Relaxed structures: In3Al2NAs4

In In3Al2NAs4, one Al atom in 6 (site 2 of 2) was replaced by Zn, Ga or Pb. All runs used one cell of 30 atoms, in which the atoms and the lattice relaxed.

In3Al2NAs4 (Cm), relaxed in PBEsol (VASP):
{"group": "Cm", "cell": {"a": 6.98, "b": 4.028, "c": 16.765, "beta": 98.05}, "sites": [["Al", "2a", 0.3519, 0.5, 0.5551], ["Al", "2a", 0.4522, 0, 0.3578], ["As", "2a", 0.2014, 0, 0.6032], ["As", "2a", 0.3018, 0.5, 0.4065], ["As", "2a", 0.4041, 0, 0.2105], ["As", "2a", 0.496, 0.5, 0.9898], ["In", "2a", 0.0493, 0, 0.1462], ["In", "2a", 0.1408, 0.5, 0.9243], ["In", "2a", 0.2543, 0, 0.7625], ["N", "2a", 0.0982, 0.5, 0.7943]]}

Zn substituting for Al (site 2 of 2) in In3Al2NAs4 (Cm), 1 in 6, relaxed in PBEsol (VASP):
30
Lattice="-6.0159 3.4779 -0.0084 -0.004 6.9489 0.0084 -2.0389 -1.1771 -16.6929" pbc="T T T"
In -4.014 2.285 -14.237
In -6.072 5.763 -14.23
In -2.039 5.805 -14.229
As -2.048 1.135 -13.092
As -4.05 4.61 -13.146
As -6.059 8.089 -13.146
Al -4.025 4.626 -10.665
Al -6.032 8.104 -10.665
Zn -2.017 1.153 -10.646
As -6.041 3.473 -9.912
As -2.023 3.457 -9.904
As -4.023 6.945 -9.906
Al -6.014 3.467 -7.465
Al -2.015 3.483 -7.457
Al -4.029 6.942 -7.457
As -4.015 2.309 -6.639
As -6.034 5.784 -6.643
As -2.019 5.793 -6.63
In -4.021 2.31 -4.01
In -6.032 5.786 -4.013
In -2.021 5.787 -4.002
N -4.026 4.628 -3.451
N -6.031 8.101 -3.451
N -2.018 1.152 -3.445
In -2 1.162 -1.303
In -4.014 4.64 -1.309
In -6.016 8.106 -1.309
As -6.021 3.468 -0.17
As -2.018 3.476 -0.161
As -4.017 6.949 -0.156

Ga substituting for Al (site 2 of 2) in In3Al2NAs4 (Cm), 1 in 6, relaxed in PBEsol (VASP):
30
Lattice="-6.0427 3.4866 -0.002 0.0018 6.9764 0.002 -2.0231 -1.168 -16.5991" pbc="T T T"
In -4.039 2.318 -14.171
In -6.053 5.806 -14.171
In -2.024 5.807 -14.169
As -2.024 1.156 -13.104
As -4.038 4.644 -13.105
As -6.052 8.132 -13.105
Ga -2.017 1.161 -10.66
Al -4.031 4.648 -10.663
Al -6.044 8.136 -10.663
As -6.047 3.486 -9.852
As -4.028 6.975 -9.85
As -2.016 3.484 -9.85
Al -6.05 3.485 -7.387
Al -2.019 3.482 -7.385
Al -4.03 6.974 -7.385
As -4.035 2.322 -6.589
As -6.046 5.81 -6.59
As -2.018 5.809 -6.587
In -4.032 2.322 -3.943
In -6.045 5.81 -3.944
In -2.016 5.811 -3.941
N -2.017 1.161 -3.416
N -4.031 4.648 -3.415
N -6.044 8.136 -3.415
In -2.011 1.164 -1.258
In -4.025 4.652 -1.257
In -6.038 8.139 -1.257
As -6.039 3.489 -0.171
As -2.01 3.49 -0.169
As -4.023 6.978 -0.17

Pb substituting for Al (site 2 of 2) in In3Al2NAs4 (Cm), 1 in 6, spin-polarized, relaxed in PBEsol (VASP):
30
Lattice="-6.0983 3.5191 -0.0013 0.0015 7.0408 0.0013 -2.0387 -1.177 -16.7254" pbc="T T T"
In -4.13 2.377 -14.355
In -2.038 5.796 -14.354
In -6.052 5.892 -14.352
As -2.044 1.167 -13.477
As -4.072 4.69 -13.223
As -6.103 8.209 -13.223
Pb -2.031 1.174 -10.771
Al -4.064 4.694 -10.782
Al -6.096 8.214 -10.782
As -5.908 3.41 -9.83
As -2.031 3.739 -9.828
As -4.251 6.932 -9.83
Al -6.083 3.507 -7.36
Al -2.035 3.54 -7.359
Al -4.085 7.028 -7.358
As -4.054 2.337 -6.597
As -6.116 5.856 -6.6
As -2.034 5.881 -6.596
In -4.059 2.34 -3.922
In -6.105 5.862 -3.928
In -2.034 5.875 -3.921
N -2.028 1.176 -3.425
N -4.076 4.697 -3.441
N -6.099 8.201 -3.441
In -2.029 1.175 -1.267
In -4.07 4.697 -1.282
In -6.096 8.207 -1.282
As -6.095 3.507 -0.224
As -2.041 3.529 -0.223
As -4.059 7.043 -0.22
